Relaxed structures: TlSbF6

Shear strain was applied to TlSbF6 between [1-100] and [11-20]. The strain is the decrease of the right angle between them, in hundredths of a radian. Only the atoms relaxed in the strained cells.

TlSbF6 (R-3m), +1.5% shear strain between [1-100] and [11-20], relaxed in r2SCAN:
{"group": "P-1", "cell": {"a": 5.138, "b": 5.163, "c": 5.188, "alpha": 97.86, "beta": 97.33, "gamma": 96.8}, "sites": [["F", "2i", 0.1954, 0.2941, 0.5745], ["F", "2i", 0.2925, 0.5769, 0.1972], ["F", "2i", 0.4216, 0.8051, 0.7081], ["Sb", "1h", 0.5, 0.5, 0.5], ["Tl", "1a", 0, 0, 0]]}

TlSbF6 (R-3m), +1.5% shear strain between [1-100] and [11-20], relaxed in PBEsol:
{"group": "P-1", "cell": {"a": 5.171, "b": 5.197, "c": 5.222, "alpha": 98.1, "beta": 97.57, "gamma": 97.04}, "sites": [["F", "2i", 0.204, 0.2806, 0.5738], ["F", "2i", 0.2802, 0.5781, 0.2058], ["F", "2i", 0.42, 0.7957, 0.721], ["Sb", "1h", 0.5, 0.5, 0.5], ["Tl", "1a", 0, 0, 0]]}

TlSbF6 (R-3m), +3% shear strain between [1-100] and [11-20], relaxed in r2SCAN:
{"group": "P-1", "cell": {"a": 5.113, "b": 5.164, "c": 5.214, "alpha": 98.38, "beta": 97.34, "gamma": 96.27}, "sites": [["F", "2i", 0.2376, 0.2452, 0.5766], ["F", "2i", 0.2436, 0.5836, 0.2389], ["F", "2i", 0.4112, 0.7633, 0.7563], ["Sb", "1h", 0.5, 0.5, 0.5], ["Tl", "1a", 0, 0, 0]]}

TlSbF6 (R-3m), +3% shear strain between [1-100] and [11-20], relaxed in PBEsol:
{"group": "P-1", "cell": {"a": 5.146, "b": 5.197, "c": 5.248, "alpha": 98.62, "beta": 97.57, "gamma": 96.51}, "sites": [["F", "2i", 0.2383, 0.2421, 0.573], ["F", "2i", 0.2421, 0.5818, 0.239], ["F", "2i", 0.411, 0.7615, 0.7582], ["Sb", "1h", 0.5, 0.5, 0.5], ["Tl", "1a", 0, 0, 0]]}

TlSbF6 (R-3m), +4.5% shear strain between [1-100] and [11-20], relaxed in r2SCAN (doubtful: two programs disagree under PBEsol):
{"group": "P-1", "cell": {"a": 5.088, "b": 5.164, "c": 5.239, "alpha": 98.91, "beta": 97.34, "gamma": 95.74}, "sites": [["F", "2i", 0.2389, 0.2444, 0.5734], ["F", "2i", 0.242, 0.5841, 0.2408], ["F", "2i", 0.4086, 0.7625, 0.758], ["Sb", "1h", 0.5, 0.5, 0.5], ["Tl", "1a", 0, 0, 0]]}

TlSbF6 (R-3m), +4.5% shear strain between [1-100] and [11-20], relaxed in PBEsol (doubtful: two programs disagree under PBEsol):
{"group": "P-1", "cell": {"a": 5.121, "b": 5.198, "c": 5.273, "alpha": 99.15, "beta": 97.58, "gamma": 95.97}, "sites": [["F", "2i", 0.2389, 0.2414, 0.5688], ["F", "2i", 0.2414, 0.5823, 0.2401], ["F", "2i", 0.4074, 0.7608, 0.7592], ["Sb", "1h", 0.5, 0.5, 0.5], ["Tl", "1a", 0, 0, 0]]}
